Crystal record: Nb2Pd3Pt3 (Pmmm)

Nb2Pd3Pt3 was modelled from NbPd3 (I4/mmm) by making a 1 + 1 superlattice of Pd and Pt (100) planes.

How was it computed?
Structure relaxed by r2SCAN in our DFT code. Also run on that structure: BEEF-vdW (VASP). Relaxed separately: the hybrid HSE06 (our DFT code) and the machine-learned potential MACE-MPA-0.

Computing times, on virtual CPUs of a shared AMD EPYC server
Method | k-points | One run
r2SCAN (our DFT code) | 10×10×5 | 81 s on 1 CPU
r2SCAN (VASP) | 10×10×5 | not given
BEEF-vdW (VASP) | 10×10×5 | not given
r2SCAN+D3(BJ) (our DFT code) | 10×10×5 | 71 s on 1 CPU
HSE06 (our DFT code) | 10×10×5 | 62 s on 12 CPUs
MACE-MPA-0 | n/a | under 1 s on 1 CPU
One run is the wall time to compute the 8-atom cell from scratch, at fixed geometry with those k-points, plus any analysis of its bands, orbitals and charges, which differs between methods.

HSE06 tends to make a metal's bands too wide and its moments too large, so a GGA is often nearer to measurement. BEEF-vdW is a GGA with nonlocal correlation for dispersion forces, fitted with surface chemistry in mind. The density of states is a broadened average over interpolated bands, and can be 20% or more from the value at the Fermi level itself.

What does the calculation predict?
Formation energy (eV/atom): r2SCAN gives −0.604, HSE06 gives −0.705, MACE-MPA-0 gives −0.563
Volume per atom (Å³): r2SCAN gives 15.45, HSE06 gives 15.28, MACE-MPA-0 gives 15.85
Bulk modulus (GPa): MACE-MPA-0 gives 235
Density of states within 0.4 eV of E_F (states/eV per atom): r2SCAN gives 0.48, HSE06 gives 0.34, BEEF-vdW gives 0.53

It has no band gap in r2SCAN. It has none in HSE06 either.

What is known of its stability?
At 0 K, MACE-MPA-0 finds no imaginary vibration in a supercell of 32 atoms.

Where are the atoms?
The crystal is orthorhombic (Pmmm). Its primitive cell in JSON:
{"lattice_angstrom": [[0.0, 0.0, 3.9264], [3.9199, 0.0, 0.0], [0.0, 8.0298, 0.0]], "species": ["Nb", "Nb", "Pt", "Pt", "Pt", "Pd", "Pd", "Pd"], "fractional": [[0.0, 0.0, 0.0], [0.5, 0.5, 0.5], [0.0, 0.0, 0.5], [0.0, 0.5, 0.2477], [0.0, 0.5, 0.7523], [0.5, 0.5, 0.0], [0.5, 0.0, 0.7522], [0.5, 0.0, 0.2478]]}